Li2HgSiTe4 (I-42m)

Li2HgSiTe4 was built from Cu2HgSiTe4 (I-42m) by replacing Cu by Li.

Method
r2SCAN: meta-GGA DFT (VASP), gave the structure
r2SCAN0: hybrid DFT (VASP), at the r2SCAN geometry
PBEsol: plane-wave DFT (VASP), relaxed for itself
SevenNet-0: machine-learned potential, relaxed for itself

Computing times, on virtual CPUs of a shared server
Method | k-points | One run
r2SCAN (VASP) | 6×6×6 | not given
r2SCAN (GPAW) | 6×6×6 | 2.9 min on 6 CPUs
PBEsol (VASP) | 6×6×6 | not given
r2SCAN0 (VASP) | 3×3×3 | not given
SevenNet-0 | n/a | under 1 s on 1 CPU
One run is the wall time to compute the 8-atom cell from scratch, at fixed geometry with those k-points, plus any analysis of its bands, orbitals and charges, which differs between methods.

Spin-orbit coupling is left out of the properties listed below, though the crystal holds Hg and Te.

Structure
Tetragonal, I-42m (No. 121), with a = 6.226 Å, c = 12.611 Å
Si 2b (0, 0, 1/2)
Li 4d (0, 1/2, 1/4)
Te 8i (0.225, 0.225, 0.3761)
Hg 2a (0, 0, 0)

Li has 4 Te at 2.72 Å; Si has 4 Te at 2.52 Å; Hg has 4 Te at 2.88 Å.

Stability
At 0 K, PBEsol finds no imaginary vibration at the zone centre.

Properties
Property | Method and value
Band gap (eV) | r2SCAN gives 1.15, r2SCAN0 gives 2.39, PBEsol gives 0.83
Formation energy (eV/atom) | r2SCAN gives −0.547, PBEsol gives −0.417, SevenNet-0 gives −0.461
Volume per atom (Å³) | r2SCAN gives 30.55, PBEsol gives 29.71, SevenNet-0 gives 30.95
Bulk modulus (GPa) | PBEsol gives 30, SevenNet-0 gives 25
Harmonic-mean electron mass (m_e) | r2SCAN gives 0.150
Shear modulus (GPa) | PBEsol gives 10, SevenNet-0 gives 9
Debye temperature from elasticity (K) | PBEsol gives 146, SevenNet-0 gives 141
Highest TO phonon at Γ (cm⁻¹) | PBEsol gives 375, SevenNet-0 gives 332

In r2SCAN the valence edge is mainly Te p; the conduction edge is mainly Hg s, Te p and Te s.